Crystal record: Sn2Sb2SeTe4 (Cm)

This crystal was modelled from Ge2Sb2SeTe4 (Cm; itself made from Ge2Sb2Te5 by substitution) by replacing Ge by Sn.

How was it computed?
The geometry is from r2SCAN (VASP, 500 eV cutoff) under symmetry constraints. Values from PBEsol (GPAW) and the machine-learned potential PET-OMat-S follow a separate relaxation.

Computing times, on virtual CPUs of a shared server
Method | k-points | One run
r2SCAN (VASP) | 5×5×5 | not given
r2SCAN (GPAW) | 5×5×5 | 8.1 min on 8 CPUs
PBEsol (GPAW) | 5×5×5 | 3.6 min on 6 CPUs
mBJ (VASP) | 5×5×5 | not given
HSE03 (VASP) | 3×3×3 | not given
PET-OMat-S | n/a | under 1 s on 1 CPU
One run is the wall time to compute the 9-atom cell from scratch, at fixed geometry with those k-points, plus any analysis of its bands, orbitals and charges, which differs between methods.

Spin-orbit coupling is left out of the properties listed below, though the crystal holds Te.

What does the calculation predict?
Band gap (eV): r2SCAN gives 0.06, PBEsol gives 0.00
Formation energy (eV/atom): r2SCAN gives −0.179, PBEsol gives −0.171, PET-OMat-S gives −0.199
Volume per atom (Å³): r2SCAN gives 33.38, PBEsol gives 31.27, PET-OMat-S gives 33.93

What is known of its stability?
At 0 K, PET-OMat-S finds it unstable, with imaginary vibration at the zone centre (down to 38i cm⁻¹).

Where are the atoms?
The crystal is monoclinic, Cm (No. 8), with a = 13.902 Å, b = 6.177 Å, c = 9.790 Å, β = 134.4°. Its sites are Sn 2a (0.4833, 0, 0.001), 2a (0.1115, 0, 0.396); Se 2a (0.5755, 0, 0.372); Sb 2a (0.7188, 0, 0.834), 2a (0.3304, 0, 0.238); Te 2a (0.7991, 0, 0.195), 2a (0.4003, 0, 0.592), 2a (0.9913, 0, 0.982), 2a (0.1899, 0, 0.791). Sb has 1 Se at 2.66 to 3.45 and 5 Te at 2.86 to 3.46 Å.